Relaxed structures: La2Nb2SiO9

In La2Nb2SiO9, every La atom was replaced by Y or Lu. Each began in the structure of La2Nb2SiO9, and the atoms and the lattice relaxed within its symmetry.

La2Nb2SiO9 (C2/m), relaxed in PBEsol (VASP):
{"group": "C2/m", "cell": {"a": 16.987, "b": 5.726, "c": 7.916, "beta": 111.64}, "sites": [["La", "4i", 0.1029, 0, 0.7088], ["La", "4i", 0.2041, 0, 0.2974], ["Nb", "4g", 0, 0.2132, 0], ["Nb", "4i", 0.0849, 0.5, 0.4468], ["O", "4h", 0, 0.2798, 0.5], ["O", "4i", 0.0339, 0.5, 0.1958], ["O", "4i", 0.0352, 0, 0.2254], ["O", "4i", 0.1575, 0.5, 0.7662], ["O", "4i", 0.2427, 0, 0.8624], ["O", "8j", 0.1217, 0.2502, 0.006], ["O", "8j", 0.1662, 0.2566, 0.496], ["Si", "4i", 0.1658, 0.5, 0.978]]}

Y2Nb2SiO9 (C2/m), held on the lattice of La2Nb2SiO9, relaxed in PBEsol (VASP):
{"group": "C2/m", "cell": {"a": 16.988, "b": 5.728, "c": 7.912, "beta": 111.65}, "sites": [["Nb", "4g", 0, 0.2136, 0], ["Nb", "4i", 0.0818, 0.5, 0.4395], ["O", "4h", 0, 0.2766, 0.5], ["O", "4i", 0.0031, 0, 0.7943], ["O", "4i", 0.0211, 0.5, 0.1935], ["O", "4i", 0.1612, 0.5, 0.7896], ["O", "4i", 0.2266, 0, 0.8646], ["O", "8j", 0.133, 0.2622, 0.0707], ["O", "8j", 0.1635, 0.2519, 0.4913], ["Si", "4i", 0.1744, 0.5, 0.0088], ["Y", "4i", 0.1041, 0, 0.6691], ["Y", "4i", 0.2139, 0, 0.2916]]}
